Relaxed structures: GdNbO4

In GdNbO4, one Gd atom in 4 was replaced by Nd, Sm or Ta. All runs used one cell of 24 atoms, in which the atoms and the lattice relaxed.

Ta substituting for Gd in GdNbO4 (C2/c), 1 in 4, spin-polarized, relaxed in PBEsol:
24
Lattice="-0.1524 -5.3736 -3.7951 -0.1524 5.3736 -3.7951 6.9124 0 -0.0252" pbc="T T T"
O 4.019 -0.301 -6.829
Nb 2.325 1.136 -6.651
O 0.631 -0.301 -6.473
O 2.011 -2.333 -5.281
O 5.516 2.99 -4.962
Gd 4.085 -1.401 -4.78
O 2.527 0.492 -4.789
Nb 0.648 -1.111 -4.693
Gd 0.719 3.972 -4.726
O 6.199 -2.383 -4.57
O 5.839 0.226 -4.618
O 2.792 3.04 -4.226
O 0.588 2.16 -3.261
O 3.857 -3 -3.107
O 1.031 -0.251 -2.972
Gd 5.934 -3.992 -2.868
Nb 5.934 1.1 -2.868
Ta 2.478 1.442 -2.856
O 3.925 -0.251 -2.74
O 1.099 -3 -2.604
O 4.367 2.16 -2.45
O 6.029 0.226 -1.118
Nb 4.308 -1.111 -1.018
O 2.429 0.492 -0.922

Ta substituting for Gd in GdNbO4 (C2/c), 1 in 4, spin-polarized, relaxed in r2SCAN:
24
Lattice="-0.1329 -5.4161 -3.7756 -0.1329 5.4161 -3.7756 7.0281 0 -0.0652" pbc="T T T"
O 4.143 -0.298 -6.826
Nb 2.403 1.19 -6.632
O 0.663 -0.298 -6.437
O 2.079 -2.32 -5.227
O 5.637 3.009 -4.913
Gd 4.19 -1.398 -4.777
O 2.621 0.52 -4.789
Nb 0.686 -1.145 -4.689
Gd 0.749 4.018 -4.711
O 6.33 -2.407 -4.64
O 5.973 0.224 -4.61
O 2.859 3.096 -4.261
O 0.681 2.159 -3.287
O 3.956 -3.041 -3.116
O 1.092 -0.312 -2.997
Gd 6.05 -4.045 -2.889
Nb 6.05 1.214 -2.889
Ta 2.536 1.428 -2.856
O 3.98 -0.312 -2.716
O 1.116 -3.041 -2.596
O 4.391 2.159 -2.426
O 6.127 0.224 -1.167
Nb 4.385 -1.145 -1.023
O 2.451 0.52 -0.923
